Relaxed structures: Ba4Sr

The outermost plane of Ba on both faces of a (100) film of Ba4Sr was replaced by Ca, Cs or La. The film has 10 atoms in its cell. They relaxed, at the in-plane lattice that an earlier step gave it.

A (100) film of Ba4Sr, about 11 Å thick ({210} on the underlying cubic axes), relaxed in PBEsol (VASP):
10
Lattice="10.8179 0 0 0 4.8521 0 0 0 22.7487" pbc="T T F"
Ba 9.376 0 6.557
Ba 2.118 2.426 7.51
Sr 5.507 0 8.822
Ba 8.795 2.426 9.897
Ba 1.166 0 10.762
Ba 4.243 2.426 11.987
Ba 7.432 0 12.851
Sr 10.72 2.426 13.927
Ba 3.291 0 15.239
Ba 6.851 2.426 16.192

A (100) film of Ba4Sr, about 11 Å thick ({210} on the underlying cubic axes), relaxed in revPBE (SIESTA):
10
Lattice="10.8179 0 0 0 4.8521 0 0 0 22.7487" pbc="T T F"
Ba 9.49 0 6.602
Ba 2.076 2.426 7.613
Sr 5.468 0 8.75
Ba 8.72 2.426 9.855
Ba 1.096 0 10.832
Ba 4.313 2.426 11.916
Ba 7.506 0 12.894
Sr 10.758 2.426 13.999
Ba 3.333 0 15.136
Ba 6.737 2.426 16.147

A (100) film of Ba4Sr, about 11 Å thick ({210} on the underlying cubic axes), with Ca for the outermost Ba, relaxed in PBEsol (VASP):
10
Lattice="10.8179 0 0 0 4.8521 0 0 0 22.6579" pbc="T T F"
Ca 9.518 0 6.954
Ba 2.028 2.426 7.544
Sr 5.588 0 8.681
Ba 8.813 2.426 9.904
Ba 1.136 0 10.82
Ba 4.273 2.426 11.838
Ba 7.414 0 12.754
Sr 10.639 2.426 13.977
Ba 3.381 0 15.114
Ca 6.708 2.426 15.704

A (100) film of Ba4Sr, about 11 Å thick ({210} on the underlying cubic axes), with Ca for the outermost Ba, relaxed in revPBE (SIESTA):
10
Lattice="10.8179 0 0 0 4.8521 0 0 0 22.6579" pbc="T T F"
Ca 9.527 0 6.88
Ba 1.979 2.426 7.574
Sr 5.477 0 8.661
Ba 8.728 2.426 9.826
Ba 1.099 0 10.847
Ba 4.309 2.426 11.811
Ba 7.499 0 12.832
Sr 10.75 2.426 13.997
Ba 3.43 0 15.084
Ca 6.7 2.426 15.778

A (100) film of Ba4Sr, about 11 Å thick ({210} on the underlying cubic axes), with Cs for the outermost Ba, relaxed in PBEsol (VASP):
10
Lattice="10.8179 0 0 0 4.8521 0 0 0 22.6579" pbc="T T F"
Cs 8.862 0 5.634
Ba 2.039 2.426 7.478
Sr 5.38 0 8.807
Ba 8.79 2.426 9.745
Ba 1.2 0 10.791
Ba 4.209 2.426 11.867
Ba 7.437 0 12.913
Sr 0.029 2.426 13.851
Ba 3.37 0 15.18
Cs 7.365 2.426 17.024

A (100) film of Ba4Sr, about 11 Å thick ({210} on the underlying cubic axes), with Cs for the outermost Ba, relaxed in revPBE (SIESTA):
10
Lattice="10.8179 0 0 0 4.8521 0 0 0 22.6579" pbc="T T F"
Cs 9.375 0 6.056
Ba 2.169 2.426 7.581
Sr 5.435 0 8.744
Ba 8.708 2.426 9.793
Ba 1.103 0 10.8
Ba 4.306 2.426 11.857
Ba 7.519 0 12.865
Sr 10.792 2.426 13.914
Ba 3.24 0 15.076
Cs 6.852 2.426 16.602

A (100) film of Ba4Sr, about 11 Å thick ({210} on the underlying cubic axes), with La for the outermost Ba, relaxed in PBEsol (VASP):
10
Lattice="10.8179 0 0 0 4.8521 0 0 0 22.6579" pbc="T T F"
La 9.729 0 7.266
Ba 2.083 2.426 7.558
Sr 5.741 0 8.487
Ba 8.746 2.426 9.922
Ba 1.069 0 10.862
Ba 4.34 2.426 11.796
Ba 7.481 0 12.736
Sr 10.486 2.426 14.17
Ba 3.326 0 15.1
La 6.498 2.426 15.392

A (100) film of Ba4Sr, about 11 Å thick ({210} on the underlying cubic axes), with La for the outermost Ba, relaxed in revPBE (SIESTA):
10
Lattice="10.8179 0 0 0 4.8521 0 0 0 22.6579" pbc="T T F"
La 9.554 0 7.019
Ba 1.943 2.426 7.539
Sr 5.556 0 8.598
Ba 8.724 2.426 9.839
Ba 1.08 0 10.841
Ba 4.329 2.426 11.817
Ba 7.503 0 12.819
Sr 10.671 2.426 14.06
Ba 3.466 0 15.119
La 6.673 2.426 15.639
